Crystal record: YZn2Al2 (I4/mmm)

This crystal was modelled from LaZn2Al2 (I4/mmm) by replacing La by Y.

We optimised the atoms and lattice with plane-wave r2SCAN in our DFT code, keeping the symmetry. For comparison we relaxed it with PBEsol (our DFT code).

Computing times, on virtual CPUs of a shared AMD EPYC server
Method | k-points | One run
r2SCAN (our DFT code) | 10×10×10 | 31 s on 1 CPU
PBEsol (our DFT code) | 10×10×10 | 25 s on 1 CPU
r2SCAN+rVV10 (VASP) | 10×10×10 | not given
MS-PBEl (VASP) | 10×10×10 | not given
HSE06 (our DFT code) | 8×8×8 | 29 s on 4 CPUs
One run is the wall time to compute the 5-atom cell from scratch, at fixed geometry with those k-points, plus any analysis of its bands, orbitals and charges, which differs between methods.

The plasma energy is the unscreened one, from the bands' slopes on the Fermi surface, which was sampled on a fine grid of its own, and not on the k-mesh. It is not the plasmon's energy, which is shifted by transitions between bands. Among metals that have been measured, Drude fits to optical data mostly come within 10% of such values for simple and noble metals. They are up to about 40% lower for transition metals and their compounds, and lower still for strongly correlated ones. The mean over directions is a root mean square. The resistivity is only the part that phonons cause in a perfect, ordered crystal, by the Boltzmann equation with harmonic phonons and no thermal expansion. In tests, half of 74 compounds measured 1.1 to 2 times r2SCAN's value, or 1.2 to 2.1 times PBEsol's, in part from their defects. A quarter measured more, carbides often several times as much, and a few about a third less than was computed. The mean over directions is the inverse of the mean conductivity, and is near a polycrystal's value.

The crystal is tetragonal (I4/mmm). Its primitive cell in extended XYZ format, in Å:
5
Lattice="0 -4.0788 0 -4.0788 0 0 2.0394 -2.0394 -5.4531" pbc="T T T"
Al -2.039 -4.079 -2.727
Al 0 -2.039 -2.727
Zn -2.039 -2.039 -1.187
Zn 0 -4.079 -4.266
Y 0 0 0

Method | Formation energy (eV/atom) | Volume per atom (Å³) | Resistivity from phonons at 300 K (mean over directions), in μΩ cm | Drude plasma energy (mean over directions), in eV
r2SCAN | −0.474 | 18.14 | 12.1 | 4.95
PBEsol | −0.430 | 17.84 | 12.4 | 4.68

It has no band gap in r2SCAN. It has none in HSE06 either.

At 0 K, r2SCAN finds no imaginary vibration in a supercell of 135 atoms.